Computed properties of Ta5Cr (C2/m)

The starting structure is a calculated one from the Alexandria database (agm003197104).

Method
r2SCAN: meta-GGA DFT (our DFT code), gave the structure
HSE06: hybrid DFT (our DFT code), relaxed for itself
PBEsol: plane-wave DFT (our DFT code), relaxed for itself
PET-OMat-S: machine-learned potential, relaxed for itself

Computing times, on virtual CPUs of a shared AMD EPYC server
Method | k-points | One run
r2SCAN (our DFT code) | 13×13×6 | 2.5 min on 1 CPU
PBEsol (our DFT code) | 13×13×6 | 93 s on 1 CPU
TM (VASP) | 13×13×6 | not given
r2SCAN+rVV10 (our DFT code) | 13×13×6 | 1.8 min on 1 CPU
HSEsol (our DFT code) | 11×11×5 | 54 s on 8 CPUs
HSE06 (our DFT code) | 11×11×5 | 53 s on 8 CPUs
PET-OMat-S | n/a | under 1 s on 1 CPU
One run is the wall time to compute the 6-atom cell from scratch, at fixed geometry with those k-points, plus any analysis of its bands, orbitals and charges, which differs between methods.

The properties listed below are for a state with no moment on Cr. HSE06 tends to make a metal's bands too wide and its moments too large, so a GGA is often nearer to measurement. The density of states is a broadened average over interpolated bands, and can be 20% or more from the value at the Fermi level itself. The k-mesh alone can make changes of about 3% in the density of states, so its trend here is hardly resolved.

Structure
The crystal is monoclinic (C2/m). Its primitive cell in POSCAR format:
Ta5Cr
1.0
-1.6118 -1.5989 -4.8857
-1.6118 1.5989 -4.8857
6.5281 0 -0.0017
Cr Ta
1 5
Direct
0 0 0.5
0 0 0
0.3373 0.3373 0.181
0.6627 0.6627 0.819
0.344 0.344 0.658
0.656 0.656 0.342

Stability
At 0 K, r2SCAN finds no imaginary vibration at the zone centre. In r2SCAN it is unstable against its elements.

Properties
Formation energy (eV/atom): r2SCAN gives 0.076, HSE06 gives 0.165, PBEsol gives 0.039, PET-OMat-S gives 0.028
Volume per atom (Å³): r2SCAN gives 17.00, HSE06 gives 17.07, PBEsol gives 16.62, PET-OMat-S gives 17.22
Bulk modulus (GPa): HSE06 gives 205, PBEsol gives 213, PET-OMat-S gives 193
Density of states at E_F (states/eV per atom): r2SCAN gives 1.14, HSE06 gives 0.84, PBEsol gives 1.21
Shear modulus (GPa): HSE06 gives 47, PBEsol gives 63, PET-OMat-S gives 40
Debye temperature from elasticity (K): HSE06 gives 228, PBEsol gives 261, PET-OMat-S gives 209

It has no band gap in r2SCAN, and the states at the Fermi level are mainly Ta d. It has none in HSEsol or HSE06 either.